Relaxed structures: InAuNiSn

In InAuNiSn, every In atom was replaced by Pd or Sb. Each began in the structure of InAuNiSn, and the atoms and the lattice relaxed within its symmetry.

InAuNiSn (P3m1), relaxed in r2SCAN (our DFT code):
{"group": "P3m1", "cell": {"a": 4.152, "c": 5.237}, "sites": [["Au", "1a", 0, 0, 0.4969], ["In", "1b", "1/3", "2/3", 0.2151], ["Ni", "1a", 0, 0, 0.9952], ["Sn", "1c", "2/3", "1/3", 0.7928]]}

InAuNiSn (P3m1), relaxed in LDA (VASP):
{"group": "P3m1", "cell": {"a": 4.086, "c": 5.171}, "sites": [["Au", "1a", 0, 0, 0.4971], ["In", "1b", "1/3", "2/3", 0.216], ["Ni", "1a", 0, 0, 0.9958], ["Sn", "1c", "2/3", "1/3", 0.7911]]}

InAuNiSn (P3m1), relaxed in SCAN (VASP):
{"group": "P3m1", "cell": {"a": 4.134, "c": 5.16}, "sites": [["Au", "1a", 0, 0, 0.4971], ["In", "1b", "1/3", "2/3", 0.2183], ["Ni", "1a", 0, 0, 0.9966], ["Sn", "1c", "2/3", "1/3", 0.7879]]}

InAuNiSn (P3m1), relaxed in SCAN+rVV10 (VASP):
{"group": "P3m1", "cell": {"a": 4.116, "c": 5.164}, "sites": [["Au", "1a", 0, 0, 0.4971], ["In", "1b", "1/3", "2/3", 0.2201], ["Ni", "1a", 0, 0, 0.9954], ["Sn", "1c", "2/3", "1/3", 0.7875]]}

InAuNiSn (P3m1), relaxed in HSE06 (our DFT code):
{"group": "P3m1", "cell": {"a": 4.153, "c": 5.242}, "sites": [["Au", "1a", 0, 0, 0.4975], ["In", "1b", "1/3", "2/3", 0.2142], ["Ni", "1a", 0, 0, 0.9945], ["Sn", "1c", "2/3", "1/3", 0.7938]]}

InAuNiSn (P3m1), relaxed in WC (SIESTA):
{"group": "P3m1", "cell": {"a": 4.127, "c": 5.221}, "sites": [["Au", "1a", 0, 0, 0.4965], ["In", "1b", "1/3", "2/3", 0.2168], ["Ni", "1a", 0, 0, 0.995], ["Sn", "1c", "2/3", "1/3", 0.7917]]}

PdAuNiSn (P3m1), relaxed in r2SCAN (our DFT code):
{"group": "P3m1", "cell": {"a": 4.022, "c": 5.165}, "sites": [["Au", "1a", 0, 0, 0.4922], ["Ni", "1a", 0, 0, 0.9971], ["Pd", "1b", "1/3", "2/3", 0.1915], ["Sn", "1c", "2/3", "1/3", 0.8192]]}

PdAuNiSn (P3m1), relaxed in LDA (VASP):
{"group": "P3m1", "cell": {"a": 3.952, "c": 5.094}, "sites": [["Au", "1a", 0, 0, 0.4921], ["Ni", "1a", 0, 0, 0.9991], ["Pd", "1b", "1/3", "2/3", 0.1948], ["Sn", "1c", "2/3", "1/3", 0.814]]}

PdAuNiSn (P3m1), relaxed in SCAN (VASP):
{"group": "P3m1", "cell": {"a": 3.999, "c": 5.113}, "sites": [["Au", "1a", 0, 0, 0.4931], ["Ni", "1a", 0, 0, 0.9983], ["Pd", "1b", "1/3", "2/3", 0.1963], ["Sn", "1c", "2/3", "1/3", 0.8123]]}

PdAuNiSn (P3m1), relaxed in SCAN+rVV10 (VASP):
{"group": "P3m1", "cell": {"a": 3.985, "c": 5.106}, "sites": [["Au", "1a", 0, 0, 0.4935], ["Ni", "1a", 0, 0, 0.9997], ["Pd", "1b", "1/3", "2/3", 0.1969], ["Sn", "1c", "2/3", "1/3", 0.8099]]}

PdAuNiSn (P3m1), relaxed in HSE06 (our DFT code):
{"group": "P3m1", "cell": {"a": 4.022, "c": 5.176}, "sites": [["Au", "1a", 0, 0, 0.4918], ["Ni", "1a", 0, 0, 0.9927], ["Pd", "1b", "1/3", "2/3", 0.1911], ["Sn", "1c", "2/3", "1/3", 0.8244]]}

PdAuNiSn (P3m1), relaxed in WC (SIESTA):
{"group": "P3m1", "cell": {"a": 3.986, "c": 5.168}, "sites": [["Au", "1a", 0, 0, 0.4918], ["Ni", "1a", 0, 0, 0.9994], ["Pd", "1b", "1/3", "2/3", 0.1962], ["Sn", "1c", "2/3", "1/3", 0.8126]]}

SbAuNiSn (P3m1), relaxed in LDA (VASP):
{"group": "P3m1", "cell": {"a": 4.087, "c": 5.279}, "sites": [["Au", "1a", 0, 0, 0.5036], ["Ni", "1a", 0, 0, 0.0036], ["Sb", "1b", "1/3", "2/3", 0.2054], ["Sn", "1c", "2/3", "1/3", 0.7873]]}

SbAuNiSn (P3m1), relaxed in SCAN (VASP):
{"group": "P3m1", "cell": {"a": 4.115, "c": 5.297}, "sites": [["Au", "1a", 0, 0, 0.5032], ["Ni", "1a", 0, 0, 0.0031], ["Sb", "1b", "1/3", "2/3", 0.2077], ["Sn", "1c", "2/3", "1/3", 0.7861]]}

SbAuNiSn (P3m1), relaxed in SCAN+rVV10 (VASP):
{"group": "P3m1", "cell": {"a": 4.104, "c": 5.287}, "sites": [["Au", "1a", 0, 0, 0.5034], ["Ni", "1a", 0, 0, 0.0029], ["Sb", "1b", "1/3", "2/3", 0.2082], ["Sn", "1c", "2/3", "1/3", 0.7855]]}

SbAuNiSn (P3m1), relaxed in WC (SIESTA):
{"group": "P3m1", "cell": {"a": 4.126, "c": 5.349}, "sites": [["Au", "1a", 0, 0, 0.5042], ["Ni", "1a", 0, 0, 0.0033], ["Sb", "1b", "1/3", "2/3", 0.205], ["Sn", "1c", "2/3", "1/3", 0.7875]]}

PdAuNiSn (P3m1), held on the lattice of InAuNiSn, relaxed in r2SCAN (our DFT code):
{"group": "P3m1", "cell": {"a": 4.152, "c": 5.237}, "sites": [["Au", "1a", 0, 0, 0.4884], ["Ni", "1a", 0, 0, 0.9923], ["Pd", "1b", "1/3", "2/3", 0.1817], ["Sn", "1c", "2/3", "1/3", 0.8375]]}

PdAuNiSn (P3m1), held on the lattice of InAuNiSn, relaxed in PBEsol (our DFT code):
{"group": "P3m1", "cell": {"a": 4.128, "c": 5.206}, "sites": [["Au", "1a", 0, 0, 0.4894], ["Ni", "1a", 0, 0, 0.9951], ["Pd", "1b", "1/3", "2/3", 0.1845], ["Sn", "1c", "2/3", "1/3", 0.8309]]}

PdAuNiSn (P3m1), held on the lattice of InAuNiSn, relaxed in LDA (VASP):
{"group": "P3m1", "cell": {"a": 4.086, "c": 5.171}, "sites": [["Au", "1a", 0, 0, 0.4892], ["Ni", "1a", 0, 0, 0.9955], ["Pd", "1b", "1/3", "2/3", 0.186], ["Sn", "1c", "2/3", "1/3", 0.8293]]}

PdAuNiSn (P3m1), held on the lattice of InAuNiSn, relaxed in SCAN (VASP):
{"group": "P3m1", "cell": {"a": 4.133, "c": 5.161}, "sites": [["Au", "1a", 0, 0, 0.4899], ["Ni", "1a", 0, 0, 0.9939], ["Pd", "1b", "1/3", "2/3", 0.1871], ["Sn", "1c", "2/3", "1/3", 0.8291]]}

PdAuNiSn (P3m1), held on the lattice of InAuNiSn, relaxed in SCAN+rVV10 (VASP):
{"group": "P3m1", "cell": {"a": 4.116, "c": 5.165}, "sites": [["Au", "1a", 0, 0, 0.4901], ["Ni", "1a", 0, 0, 0.995], ["Pd", "1b", "1/3", "2/3", 0.1877], ["Sn", "1c", "2/3", "1/3", 0.8272]]}

PdAuNiSn (P3m1), held on the lattice of InAuNiSn, relaxed in HSE06 (our DFT code):
{"group": "P3m1", "cell": {"a": 4.153, "c": 5.242}, "sites": [["Au", "1a", 0, 0, 0.4871], ["Ni", "1a", 0, 0, 0.987], ["Pd", "1b", "1/3", "2/3", 0.1801], ["Sn", "1c", "2/3", "1/3", 0.8459]]}

PdAuNiSn (P3m1), held on the lattice of InAuNiSn, relaxed in WC (SIESTA):
{"group": "P3m1", "cell": {"a": 4.128, "c": 5.219}, "sites": [["Au", "1a", 0, 0, 0.4897], ["Ni", "1a", 0, 0, 0.9958], ["Pd", "1b", "1/3", "2/3", 0.1889], ["Sn", "1c", "2/3", "1/3", 0.8256]]}
